Relaxed structures: Cu2ZnSi2

Biaxial strain was applied to Cu2ZnSi2 in the (001) plane. Positive strain is tensile. Indices refer to the conventional cell of the ordered crystal (C2/m). The atoms and the rest of the lattice relaxed, so that the only stress is the imposed one.

Cu2ZnSi2 (C2/m), relaxed in HSEsol:
{"group": "C2/m", "cell": {"a": 5.087, "b": 6.36, "c": 4.614, "beta": 104.92}, "sites": [["Cu", "4g", 0, 0.1963, 0], ["Si", "4i", 0.1034, 0.5, 0.7552], ["Zn", "2c", 0, 0, 0.5]]}

Cu2ZnSi2 (C2/m), -2% biaxial strain in the (001) plane, relaxed in r2SCAN:
{"group": "C2/m", "cell": {"a": 5.043, "b": 6.268, "c": 4.709, "beta": 104.86}, "sites": [["Cu", "4g", 0, 0.1982, 0], ["Si", "4i", 0.1039, 0.5, 0.7506], ["Zn", "2c", 0, 0, 0.5]]}

Cu2ZnSi2 (C2/m), -2% biaxial strain in the (001) plane, relaxed in PBEsol:
{"group": "C2/m", "cell": {"a": 4.958, "b": 6.242, "c": 4.74, "beta": 104.97}, "sites": [["Cu", "4g", 0, 0.1967, 0], ["Si", "4i", 0.0972, 0.5, 0.751], ["Zn", "2c", 0, 0, 0.5]]}

Cu2ZnSi2 (C2/m), -2% biaxial strain in the (001) plane, relaxed in HSE06:
{"group": "C2/m", "cell": {"a": 5.052, "b": 6.298, "c": 4.717, "beta": 104.81}, "sites": [["Cu", "4g", 0, 0.1976, 0], ["Si", "4i", 0.103, 0.5, 0.7502], ["Zn", "2c", 0, 0, 0.5]]}

Cu2ZnSi2 (C2/m), -2% biaxial strain in the (001) plane, relaxed in HSEsol:
{"group": "C2/m", "cell": {"a": 4.982, "b": 6.233, "c": 4.679, "beta": 104.54}, "sites": [["Cu", "4g", 0, 0.1965, 0], ["Si", "4i", 0.1014, 0.5, 0.7511], ["Zn", "2c", 0, 0, 0.5]]}

Cu2ZnSi2 (C2/m), -1% biaxial strain in the (001) plane, relaxed in r2SCAN:
{"group": "C2/m", "cell": {"a": 5.095, "b": 6.332, "c": 4.626, "beta": 104.61}, "sites": [["Cu", "4g", 0, 0.1974, 0], ["Si", "4i", 0.1055, 0.5, 0.7541], ["Zn", "2c", 0, 0, 0.5]]}

Cu2ZnSi2 (C2/m), -1% biaxial strain in the (001) plane, relaxed in PBEsol:
{"group": "C2/m", "cell": {"a": 5.008, "b": 6.306, "c": 4.687, "beta": 104.93}, "sites": [["Cu", "4g", 0, 0.1966, 0], ["Si", "4i", 0.0996, 0.5, 0.7535], ["Zn", "2c", 0, 0, 0.5]]}

Cu2ZnSi2 (C2/m), -1% biaxial strain in the (001) plane, relaxed in HSE06:
{"group": "C2/m", "cell": {"a": 5.104, "b": 6.363, "c": 4.686, "beta": 105.03}, "sites": [["Cu", "4g", 0, 0.1974, 0], ["Si", "4i", 0.1036, 0.5, 0.7522], ["Zn", "2c", 0, 0, 0.5]]}

Cu2ZnSi2 (C2/m), -1% biaxial strain in the (001) plane, relaxed in HSEsol:
{"group": "C2/m", "cell": {"a": 5.033, "b": 6.296, "c": 4.646, "beta": 104.69}, "sites": [["Cu", "4g", 0, 0.1963, 0], ["Si", "4i", 0.1021, 0.5, 0.7532], ["Zn", "2c", 0, 0, 0.5]]}

Cu2ZnSi2 (C2/m), +1% biaxial strain in the (001) plane, relaxed in r2SCAN:
{"group": "C2/m", "cell": {"a": 5.198, "b": 6.46, "c": 4.537, "beta": 104.72}, "sites": [["Cu", "4g", 0, 0.1967, 0], ["Si", "4i", 0.1074, 0.5, 0.7594], ["Zn", "2c", 0, 0, 0.5]]}

Cu2ZnSi2 (C2/m), +1% biaxial strain in the (001) plane, relaxed in PBEsol:
{"group": "C2/m", "cell": {"a": 5.109, "b": 6.433, "c": 4.554, "beta": 104.77}, "sites": [["Cu", "4g", 0, 0.1961, 0], ["Si", "4i", 0.1036, 0.5, 0.7594], ["Zn", "2c", 0, 0, 0.5]]}

Cu2ZnSi2 (C2/m), +1% biaxial strain in the (001) plane, relaxed in HSE06:
{"group": "C2/m", "cell": {"a": 5.207, "b": 6.491, "c": 4.627, "beta": 105.54}, "sites": [["Cu", "4g", 0, 0.1975, 0], ["Si", "4i", 0.1057, 0.5, 0.7561], ["Zn", "2c", 0, 0, 0.5]]}

Cu2ZnSi2 (C2/m), +1% biaxial strain in the (001) plane, relaxed in HSEsol:
{"group": "C2/m", "cell": {"a": 5.134, "b": 6.424, "c": 4.589, "beta": 105.26}, "sites": [["Cu", "4g", 0, 0.1965, 0], ["Si", "4i", 0.1047, 0.5, 0.757], ["Zn", "2c", 0, 0, 0.5]]}

Cu2ZnSi2 (C2/m), +2% biaxial strain in the (001) plane, relaxed in r2SCAN:
{"group": "C2/m", "cell": {"a": 5.249, "b": 6.524, "c": 4.503, "beta": 104.88}, "sites": [["Cu", "4g", 0, 0.1967, 0], ["Si", "4i", 0.1085, 0.5, 0.7618], ["Zn", "2c", 0, 0, 0.5]]}

Cu2ZnSi2 (C2/m), +2% biaxial strain in the (001) plane, relaxed in PBEsol:
{"group": "C2/m", "cell": {"a": 5.16, "b": 6.497, "c": 4.521, "beta": 104.97}, "sites": [["Cu", "4g", 0, 0.1963, 0], ["Si", "4i", 0.1051, 0.5, 0.7617], ["Zn", "2c", 0, 0, 0.5]]}

Cu2ZnSi2 (C2/m), +2% biaxial strain in the (001) plane, relaxed in HSE06:
{"group": "C2/m", "cell": {"a": 5.259, "b": 6.555, "c": 4.6, "beta": 105.71}, "sites": [["Cu", "4g", 0, 0.1978, 0], ["Si", "4i", 0.107, 0.5, 0.7577], ["Zn", "2c", 0, 0, 0.5]]}

Cu2ZnSi2 (C2/m), +2% biaxial strain in the (001) plane, relaxed in HSEsol:
{"group": "C2/m", "cell": {"a": 5.185, "b": 6.487, "c": 4.562, "beta": 105.5}, "sites": [["Cu", "4g", 0, 0.1968, 0], ["Si", "4i", 0.1062, 0.5, 0.7587], ["Zn", "2c", 0, 0, 0.5]]}

Cu2ZnSi2 (C2/m), +2% biaxial strain in the (001) plane, other dimensions held, relaxed in r2SCAN:
{"group": "C2/m", "cell": {"a": 5.249, "b": 6.524, "c": 4.58, "beta": 104.89}, "sites": [["Cu", "4g", 0, 0.1971, 0], ["Si", "4i", 0.1083, 0.5, 0.7597], ["Zn", "2c", 0, 0, 0.5]]}

Cu2ZnSi2 (C2/m), +2% biaxial strain in the (001) plane, other dimensions held, relaxed in PBEsol:
{"group": "C2/m", "cell": {"a": 5.16, "b": 6.497, "c": 4.613, "beta": 105.0}, "sites": [["Cu", "4g", 0, 0.1966, 0], ["Si", "4i", 0.1047, 0.5, 0.7594], ["Zn", "2c", 0, 0, 0.5]]}

Cu2ZnSi2 (C2/m), +2% biaxial strain in the (001) plane, other dimensions held, relaxed in HSE06:
{"group": "C2/m", "cell": {"a": 5.259, "b": 6.555, "c": 4.661, "beta": 105.59}, "sites": [["Cu", "4g", 0, 0.198, 0], ["Si", "4i", 0.1071, 0.5, 0.7559], ["Zn", "2c", 0, 0, 0.5]]}

Cu2ZnSi2 (C2/m), +2% biaxial strain in the (001) plane, other dimensions held, relaxed in HSEsol:
{"group": "C2/m", "cell": {"a": 5.185, "b": 6.487, "c": 4.622, "beta": 105.21}, "sites": [["Cu", "4g", 0, 0.1968, 0], ["Si", "4i", 0.1059, 0.5, 0.7569], ["Zn", "2c", 0, 0, 0.5]]}
